Computed properties of Hf3TaC4 (P-43m)

This crystal was built from SiC (F-43m) by replacing Si by Hf, then replacing 25% of the Hf by Ta in an ordered pattern.

Method
The geometry is from PBEsol (VASP, 520 eV cutoff) under symmetry constraints. Values from the machine-learned potential PET-MAD-S 1.6 follow a separate relaxation.

Computing times, on virtual CPUs of a shared server
Method | k-points | One run
PBEsol (VASP) | 7×7×7 | 46 s on 1 CPU
MS2 (VASP) | 7×7×7 | 2.9 min on 1 CPU
PET-MAD-S 1.6 | n/a | under 1 s on 1 CPU
One run is the wall time to compute the 8-atom cell from scratch, at fixed geometry with those k-points, plus any analysis of its bands, orbitals and charges, which differs between methods.

The density of states is a broadened average over interpolated bands, and can be 20% or more from the value at the Fermi level itself. The formation energy's elemental references include diamond-cubic C.

Properties
Property | PBEsol | PET-MAD-S 1.6
Formation energy (eV/atom) | −0.264 | −0.487
Volume per atom (Å³) | 15.06 | 15.36
Bulk modulus (GPa) | 185 | 171
Density of states within 0.4 eV of E_F (states/eV per atom) | 0.31 | n/a
Shear modulus (GPa) | 53 | 68

It has no band gap in PBEsol.

Experiment
A sample of this composition has been made, with a cell that fits Fm-3m (Deadmore, 1966).

Stability
At 0 K, PBEsol finds no imaginary vibration at the zone centre. Its PBEsol energy of mixing from HfC and TaC in the F-43m structure is −30 meV/atom.

Structure
The crystal is cubic (P-43m). Its primitive cell in JSON:
{"lattice_angstrom": [[-4.9391, 0.0, 0.0], [0.0, 0.0, 4.9391], [0.0, 4.9391, 0.0]], "species": ["C", "C", "C", "C", "Ta", "Hf", "Hf", "Hf"], "fractional": [[0.008, 0.992, 0.992], [0.008, 0.508, 0.508], [0.492, 0.992, 0.508], [0.492, 0.508, 0.992], [0.25, 0.75, 0.75], [0.25, 0.25, 0.25], [0.75, 0.75, 0.25], [0.75, 0.25, 0.75]]}